Relaxed structures: In3GaAs4

One point defect at a time was put into In3GaAs4: In-on-As antisite (site 1 of 4); In vacancy (site 2 of 3); Ga-on-In antisite (site 2 of 3). The perfect cell has 32 atoms. Its lattice was held, and the atoms relaxed.

A neutral In-on-As antisite (site 1 of 4) in In3GaAs4 (P3m1), 32-atom cell, relaxed in r2SCAN:
{"group": "P3m1", "cell": {"a": 8.464, "c": 13.975}, "sites": [["As", "1a", 0, 0, 0.0534], ["As", "1b", "1/3", "2/3", 0.3141], ["As", "1b", "1/3", "2/3", 0.8193], ["As", "3d", 0.0038, 0.5019, 0.0521], ["As", "3d", 0.3356, 0.1678, 0.8282], ["As", "3d", 0.3385, 0.1692, 0.304], ["As", "3d", 0.5013, 0.0027, 0.5676], ["Ga", "1b", "1/3", "2/3", 0.9956], ["Ga", "3d", 0.3358, 0.1679, 0.0027], ["In", "1a", 0, 0, 0.2429], ["In", "1a", 0, 0, 0.5752], ["In", "1a", 0, 0, 0.7665], ["In", "1b", "1/3", "2/3", 0.5031], ["In", "3d", 0.0064, 0.5032, 0.2397], ["In", "3d", 0.3428, 0.1714, 0.4897], ["In", "3d", 0.502, 0.004, 0.7579]]}

A neutral In-on-As antisite (site 1 of 4) in In3GaAs4 (P3m1), 32-atom cell, relaxed in PBEsol:
{"group": "P3m1", "cell": {"a": 8.439, "c": 13.916}, "sites": [["As", "1a", 0, 0, 0.0532], ["As", "1b", "1/3", "2/3", 0.3145], ["As", "1b", "1/3", "2/3", 0.8187], ["As", "3d", 0.0039, 0.502, 0.0519], ["As", "3d", 0.3356, 0.1678, 0.8281], ["As", "3d", 0.3386, 0.1693, 0.3037], ["As", "3d", 0.5015, 0.0029, 0.5675], ["Ga", "1b", "1/3", "2/3", 0.9956], ["Ga", "3d", 0.3358, 0.1679, 0.0035], ["In", "1a", 0, 0, 0.2429], ["In", "1a", 0, 0, 0.575], ["In", "1a", 0, 0, 0.7668], ["In", "1b", "1/3", "2/3", 0.5037], ["In", "3d", 0.007, 0.5035, 0.2397], ["In", "3d", 0.3428, 0.1714, 0.4897], ["In", "3d", 0.502, 0.0041, 0.7578]]}

A neutral In vacancy (site 2 of 3) in In3GaAs4 (P3m1), 32-atom cell, relaxed in r2SCAN:
{"group": "P3m1", "cell": {"a": 8.464, "c": 13.975}, "sites": [["As", "1a", 0, 0, 0.065], ["As", "1a", 0, 0, 0.5658], ["As", "1b", "1/3", "2/3", 0.309], ["As", "1b", "1/3", "2/3", 0.8238], ["As", "3d", 0.2993, 0.1497, 0.3031], ["As", "3d", 0.3322, 0.1661, 0.8243], ["As", "3d", 0.5004, 0.0008, 0.0552], ["As", "3d", 0.5013, 0.0027, 0.5645], ["Ga", "1b", "1/3", "2/3", 0.0029], ["Ga", "3d", 0.3263, 0.1632, 0.0038], ["In", "1a", 0, 0, 0.7546], ["In", "1b", "1/3", "2/3", 0.4981], ["In", "3d", 0.3319, 0.1659, 0.4911], ["In", "3d", 0.5003, 0.0005, 0.7549], ["In", "3d", 0.5043, 0.0086, 0.2478]]}

A neutral In vacancy (site 2 of 3) in In3GaAs4 (P3m1), 32-atom cell, relaxed in PBEsol:
{"group": "P3m1", "cell": {"a": 8.439, "c": 13.916}, "sites": [["As", "1b", "1/3", "2/3", 0.0726], ["As", "1b", "1/3", "2/3", 0.5654], ["As", "1c", "2/3", "1/3", 0.3084], ["As", "1c", "2/3", "1/3", 0.824], ["As", "3d", 0.1673, 0.3347, 0.825], ["As", "3d", 0.1891, 0.3781, 0.3004], ["As", "3d", 0.3295, 0.1647, 0.5635], ["As", "3d", 0.332, 0.166, 0.0556], ["Ga", "1c", "2/3", "1/3", 0.0044], ["Ga", "3d", 0.1718, 0.3435, 0.0055], ["In", "1b", "1/3", "2/3", 0.7544], ["In", "1c", "2/3", "1/3", 0.4978], ["In", "3d", 0.1679, 0.3358, 0.4889], ["In", "3d", 0.3219, 0.161, 0.2488], ["In", "3d", 0.3323, 0.1662, 0.7545]]}

A neutral Ga-on-In antisite (site 2 of 3) in In3GaAs4 (P3m1), 32-atom cell, relaxed in r2SCAN:
{"group": "P3m1", "cell": {"a": 8.464, "c": 13.975}, "sites": [["As", "1b", "1/3", "2/3", 0.0622], ["As", "1b", "1/3", "2/3", 0.5671], ["As", "1c", "2/3", "1/3", 0.312], ["As", "1c", "2/3", "1/3", 0.8212], ["As", "3d", 0.1671, 0.3342, 0.8244], ["As", "3d", 0.174, 0.348, 0.3057], ["As", "3d", 0.3306, 0.1653, 0.5652], ["As", "3d", 0.334, 0.167, 0.0531], ["Ga", "1b", "1/3", "2/3", 0.2429], ["Ga", "1c", "2/3", "1/3", 0.9984], ["Ga", "3d", 0.1673, 0.3347, 0.0019], ["In", "1b", "1/3", "2/3", 0.7561], ["In", "1c", "2/3", "1/3", 0.5012], ["In", "3d", 0.1681, 0.3363, 0.4961], ["In", "3d", 0.3318, 0.1659, 0.7553], ["In", "3d", 0.3344, 0.1672, 0.2432]]}

A neutral Ga-on-In antisite (site 2 of 3) in In3GaAs4 (P3m1), 32-atom cell, relaxed in PBEsol:
{"group": "P3m1", "cell": {"a": 8.439, "c": 13.916}, "sites": [["As", "1a", 0, 0, 0.062], ["As", "1a", 0, 0, 0.567], ["As", "1b", "1/3", "2/3", 0.3122], ["As", "1b", "1/3", "2/3", 0.8211], ["As", "3d", 0.0007, 0.5003, 0.053], ["As", "3d", 0.3188, 0.1594, 0.3056], ["As", "3d", 0.3325, 0.1663, 0.8244], ["As", "3d", 0.5015, 0.003, 0.5651], ["Ga", "1a", 0, 0, 0.2428], ["Ga", "1b", "1/3", "2/3", 0.9987], ["Ga", "3d", 0.3319, 0.166, 0.0023], ["In", "1a", 0, 0, 0.7561], ["In", "1b", "1/3", "2/3", 0.5015], ["In", "3d", 0.001, 0.5005, 0.2433], ["In", "3d", 0.3304, 0.1652, 0.496], ["In", "3d", 0.5008, 0.0017, 0.7552]]}
